Relaxed structures: InGa4Sb5

Biaxial strain was applied to InGa4Sb5 in the (0001) plane. Positive strain is tensile. Indices refer to the conventional cell of the ordered crystal (R3m). On the cubic axes of the simpler crystal in which Ga and In aren't told apart, (0001) is of the type {111}. The atoms and the rest of the lattice relaxed, so that the only stress is the imposed one.

InGa4Sb5 (R3m), relaxed in PBEsol (VASP):
{"group": "R3m", "cell": {"a": 4.381, "c": 53.715}, "sites": [["Ga", "3a", 0, 0, 0.2007], ["Ga", "3a", 0, 0, 0.5993], ["Ga", "3a", 0, 0, 0.8022], ["Ga", "3a", 0, 0, 0.9979], ["In", "3a", 0, 0, 0.3995], ["Sb", "3a", 0, 0, 0.1514], ["Sb", "3a", 0, 0, 0.3472], ["Sb", "3a", 0, 0, 0.55], ["Sb", "3a", 0, 0, 0.753], ["Sb", "3a", 0, 0, 0.9486]]}

InGa4Sb5 (R3m), -2% biaxial strain in the (0001) plane, relaxed in PBEsol (VASP):
{"group": "Cm", "cell": {"a": 7.436, "b": 4.294, "c": 18.26, "beta": 97.8}, "sites": [["Ga", "2a", 0.0991, 0.5, 0.7971], ["Ga", "2a", 0.2005, 0, 0.6015], ["Ga", "2a", 0.3018, 0.5, 0.406], ["Ga", "2a", 0.4978, 0.5, 0.9927], ["In", "2a", 0.399, 0, 0.1973], ["Sb", "2a", 0.0503, 0.5, 0.6509], ["Sb", "2a", 0.1516, 0, 0.4553], ["Sb", "2a", 0.2534, 0.5, 0.2605], ["Sb", "2a", 0.3476, 0, 0.0422], ["Sb", "2a", 0.4489, 0.5, 0.8465]]}

InGa4Sb5 (R3m), -1% biaxial strain in the (0001) plane, relaxed in PBEsol (VASP):
{"group": "Cm", "cell": {"a": 7.512, "b": 4.338, "c": 18.169, "beta": 97.92}, "sites": [["Ga", "2a", 0.002, 0, 0.0067], ["Ga", "2a", 0.1982, 0, 0.5936], ["Ga", "2a", 0.2997, 0.5, 0.3981], ["Ga", "2a", 0.4007, 0, 0.2024], ["In", "2a", 0.1005, 0.5, 0.8021], ["Sb", "2a", 0.0511, 0, 0.1539], ["Sb", "2a", 0.1525, 0.5, 0.9581], ["Sb", "2a", 0.2466, 0, 0.7402], ["Sb", "2a", 0.3487, 0.5, 0.5453], ["Sb", "2a", 0.4501, 0, 0.3496]]}

InGa4Sb5 (R3m), +1% biaxial strain in the (0001) plane, relaxed in PBEsol (VASP):
{"group": "Cm", "cell": {"a": 7.663, "b": 4.426, "c": 17.979, "beta": 98.16}, "sites": [["Ga", "2a", 0.0021, 0, 0.0059], ["Ga", "2a", 0.1976, 0, 0.5927], ["Ga", "2a", 0.299, 0.5, 0.397], ["Ga", "2a", 0.4005, 0, 0.2015], ["In", "2a", 0.1002, 0.5, 0.801], ["Sb", "2a", 0.0517, 0, 0.1549], ["Sb", "2a", 0.1531, 0.5, 0.959], ["Sb", "2a", 0.2469, 0, 0.7414], ["Sb", "2a", 0.3487, 0.5, 0.5461], ["Sb", "2a", 0.4502, 0, 0.3505]]}

InGa4Sb5 (R3m), +2% biaxial strain in the (0001) plane, relaxed in PBEsol (VASP):
{"group": "Cm", "cell": {"a": 7.739, "b": 4.47, "c": 17.89, "beta": 98.29}, "sites": [["Ga", "2a", 0.0994, 0.5, 0.799], ["Ga", "2a", 0.2013, 0, 0.6035], ["Ga", "2a", 0.3027, 0.5, 0.4076], ["Ga", "2a", 0.4979, 0.5, 0.9945], ["In", "2a", 0.3999, 0, 0.1996], ["Sb", "2a", 0.0498, 0.5, 0.649], ["Sb", "2a", 0.1513, 0, 0.4535], ["Sb", "2a", 0.2528, 0.5, 0.2581], ["Sb", "2a", 0.3467, 0, 0.0406], ["Sb", "2a", 0.448, 0.5, 0.8446]]}

InGa4Sb5 (R3m), +2% biaxial strain in the (0001) plane, other dimensions held, relaxed in PBEsol (VASP):
{"group": "Cm", "cell": {"a": 7.739, "b": 4.47, "c": 18.079, "beta": 98.2}, "sites": [["Ga", "2a", 0.0021, 0, 0.0058], ["Ga", "2a", 0.1974, 0, 0.5927], ["Ga", "2a", 0.2988, 0.5, 0.3969], ["Ga", "2a", 0.4005, 0, 0.2014], ["In", "2a", 0.1004, 0.5, 0.8007], ["Sb", "2a", 0.0517, 0, 0.155], ["Sb", "2a", 0.1532, 0.5, 0.959], ["Sb", "2a", 0.2473, 0, 0.7416], ["Sb", "2a", 0.3486, 0.5, 0.5462], ["Sb", "2a", 0.45, 0, 0.3506]]}
